Relaxed structures: Ga2AsSb

One point defect at a time was put into strained Ga2AsSb: As vacancy; Ga-on-Sb antisite; Li interstitial. The perfect cell has 32 atoms. Its lattice was held, and the atoms relaxed.

A neutral As vacancy in Ga2AsSb (P-4m2), under +2.4% of biaxial strain in the (001) plane, 32-atom cell, relaxed in PBEsol:
{"group": "I222", "cell": {"a": 11.475, "b": 12.1, "c": 12.1}, "sites": [["As", "2b", 0, 0.5, 0.5], ["As", "2c", 0, 0, 0.5], ["As", "2d", 0, 0.5, 0], ["As", "8k", 0.0003, 0.2477, 0.2576], ["Ga", "8k", 0.0807, 0.0913, 0.8628], ["Ga", "8k", 0.1133, 0.3669, 0.1241], ["Ga", "8k", 0.1219, 0.3758, 0.6234], ["Ga", "8k", 0.127, 0.1331, 0.3824], ["Sb", "8k", 0.2273, 0.2287, 0.9924], ["Sb", "8k", 0.2477, 0.4994, 0.2429]]}

A neutral Ga-on-Sb antisite in Ga2AsSb (P-4m2), under +2.4% of biaxial strain in the (001) plane, 32-atom cell, spin-polarized, relaxed in PBEsol:
{"group": "I-42m", "cell": {"a": 12.1, "c": 11.475}, "sites": [["As", "16j", 0, 0.2494, 0.749], ["Ga", "2b", 0, 0, 0.5], ["Ga", "8i", 0.1158, 0.1158, 0.6281], ["Ga", "8i", 0.1262, 0.1262, 0.1342], ["Ga", "16j", 0.1255, 0.3742, 0.8659], ["Sb", "2a", 0, 0, 0], ["Sb", "4c", 0, 0.5, 0], ["Sb", "8i", 0.2472, 0.2472, 0.5015]]}

A neutral Li interstitial in Ga2AsSb (P-4m2), under +2.4% of biaxial strain in the (001) plane, 32-atom cell, relaxed in PBEsol:
{"group": "I-42m", "cell": {"a": 12.1, "c": 11.475}, "sites": [["As", "4d", 0, 0.5, 0.25], ["As", "4e", 0, 0, 0.2519], ["As", "8i", 0.2474, 0.2474, 0.7472], ["Ga", "8i", 0.1243, 0.1243, 0.8655], ["Ga", "8i", 0.1303, 0.1303, 0.3618], ["Ga", "16j", 0.124, 0.375, 0.1338], ["Li", "2b", 0, 0, 0.5], ["Sb", "8f", 0, 0.2493, 0], ["Sb", "8g", 0, 0.2506, 0.5]]}
